Relaxed structures: CdFe2O4

In CdFe2O4, one Fe atom in 8 was replaced by Al, Cr or Pt. All runs used one cell of 28 atoms, in which the atoms and the lattice relaxed.

Al substituting for Fe in CdFe2O4 (I41/amd), 1 in 8, spin-polarized, relaxed in PBEsol (VASP):
{"group": "P2/m", "cell": {"a": 6.003, "b": 6.043, "c": 8.841, "beta": 90.58}, "sites": [["Al", "1d", 0.5, 0, 0], ["Cd", "2m", 0.2512, 0, 0.3733], ["Cd", "2n", 0.247, 0.5, 0.122], ["Fe", "1a", 0, 0, 0], ["Fe", "1f", 0, 0.5, 0.5], ["Fe", "1h", 0.5, 0.5, 0.5], ["Fe", "4o", 0.2537, 0.2501, 0.7523], ["O", "2m", 0.0389, 0, 0.7706], ["O", "2m", 0.4754, 0, 0.7811], ["O", "2n", 0.0404, 0.5, 0.7351], ["O", "2n", 0.4699, 0.5, 0.727], ["O", "4o", 0.2475, 0.2844, 0.5203], ["O", "4o", 0.2584, 0.2087, 0.9853]]}

Cr substituting for Fe in CdFe2O4 (I41/amd), 1 in 8, spin-polarized, relaxed in PBEsol (VASP):
{"group": "P2/m", "cell": {"a": 6.067, "b": 6.052, "c": 8.805, "beta": 90.5}, "sites": [["Cd", "2m", 0.2539, 0, 0.1273], ["Cd", "2n", 0.2537, 0.5, 0.373], ["Cr", "1c", 0, 0, 0.5], ["Fe", "1b", 0, 0.5, 0], ["Fe", "1e", 0.5, 0.5, 0], ["Fe", "1g", 0.5, 0, 0.5], ["Fe", "4o", 0.245, 0.2502, 0.7479], ["O", "2m", 0.027, 0, 0.7237], ["O", "2m", 0.4618, 0, 0.7247], ["O", "2n", 0.0314, 0.5, 0.7723], ["O", "2n", 0.4587, 0.5, 0.7659], ["O", "4o", 0.2445, 0.2116, 0.5142], ["O", "4o", 0.2524, 0.2843, 0.9807]]}

Pt substituting for Fe in CdFe2O4 (I41/amd), 1 in 8, spin-polarized, relaxed in PBEsol (VASP) (doubtful):
{"group": "P2/m", "cell": {"a": 6.154, "b": 6.033, "c": 8.885, "beta": 90.84}, "sites": [["Cd", "2m", 0.2554, 0, 0.3695], ["Cd", "2n", 0.2366, 0.5, 0.1313], ["Fe", "1d", 0.5, 0, 0], ["Fe", "1f", 0, 0.5, 0.5], ["Fe", "1h", 0.5, 0.5, 0.5], ["Fe", "4o", 0.2572, 0.2527, 0.7444], ["O", "2m", 0.0342, 0, 0.7731], ["O", "2m", 0.4676, 0, 0.7762], ["O", "2n", 0.0389, 0.5, 0.7242], ["O", "2n", 0.4713, 0.5, 0.7319], ["O", "4o", 0.2481, 0.2177, 0.9811], ["O", "4o", 0.2549, 0.2823, 0.5184], ["Pt", "1a", 0, 0, 0]]}
